Crystal record: Li2CaI4 (C2/m)

The starting structure is a calculated one from the Alexandria database (agm005886452).

Structure relaxed by HSE06 in our DFT code. Also run on that structure: G0W0@r2SCAN (VASP). Relaxed separately: r2SCAN (our DFT code).

Computing times, on virtual CPUs of a shared AMD EPYC server
Method | k-points | One run
HSE06 (our DFT code) | 6×6×3 | 71 s on 4 CPUs
r2SCAN (our DFT code) | 6×6×3 | 82 s on 1 CPU
MS2 (GPAW) | 6×6×3 | not given
LC-ωPBE (our DFT code) | 4×4×2 | 96 s on 1 CPU
G0W0@r2SCAN (VASP) | 4×4×2 | not given
evGW0@r2SCAN (VASP) | 2×2×1 | not given
G0W0+BSE (VASP) | 5×5×3 | not given
One run is the wall time to compute the 7-atom cell from scratch, at fixed geometry with those k-points, plus any analysis of its bands, orbitals and charges, which differs between methods. Semilocal runs correct the energies, forces and stresses of LC-ωPBE (our DFT code) for a coarse k-mesh, and a single run's time leaves them out. The time of a method with +BSE in its name includes its semilocal bands and screening, but not the run whose gap it borrows.

The G0W0@r2SCAN gap is rough, as its basis and k-mesh aren't fully converged. Spin-orbit coupling is left out of the properties listed below, though the crystal holds I. The formation energy's elemental references include the I2 molecule.

data_Li2CaI4
_symmetry_space_group_name_H-M 'C2/m'
_symmetry_Int_Tables_number 12
_cell_length_a 14.972
_cell_length_b 4.622
_cell_length_c 7.775
_cell_angle_alpha 90
_cell_angle_beta 103.06
_cell_angle_gamma 90
loop_
_atom_site_label
_atom_site_fract_x
_atom_site_fract_y
_atom_site_fract_z
Li1 0.3237 0 0.4152
Ca1 0 0 0
I1 0.1323 0 0.3859
I2 0.3818 0 0.1063

At 0 K, HSE06 finds no imaginary vibration at the zone centre.

Band gap (eV): HSE06 gives 5.08, G0W0@r2SCAN gives 6.50, r2SCAN gives 4.35
Formation energy (eV/atom): HSE06 gives −1.605, r2SCAN gives −1.708
Volume per atom (Å³): HSE06 gives 37.44, r2SCAN gives 36.96
Harmonic-mean electron mass (m_e): r2SCAN gives 0.822
Harmonic-mean hole mass (m_e): r2SCAN gives 0.86

The self-consistent evGW0@r2SCAN in the program VASP gives a band gap of 6.66 eV. LC-ωPBE typically makes a semiconductor's gap 4.5 eV too wide. The hybrid LC-ωPBE in our DFT code disagrees on the band gap, giving 9.94 eV. WC in the program GPAW has no result, as its relaxation didn't settle in 14 steps. Local-orbital vdW-DF-C09 in the program SIESTA has no result, as it relaxes the crystal to another structure. Excitons were added by the Bethe-Salpeter equation (G0W0+BSE, in VASP), on r2SCAN bands moved rigidly to the gap of G0W0@r2SCAN. In tests, such excitons' binding energies lay 10 to 90% above those of published calculations. The ions are held still. In a polar crystal their screening weakens the real binding, at times severalfold if it is well under 1 eV. The equation's k-mesh and limited bands can put its refractive index 5% off, or 10% near the absorption edge. Too narrow a borrowed gap puts the excitons too low by as much, and an index too high. In G0W0+BSE, the lowest direct exciton's binding energy is 1.04 eV, the lowest bright exciton's energy is 5.72 eV and the mean refractive index at 589 nm is 1.86. The binding energy counts from the smallest direct gap, and that exciton is dark or weak.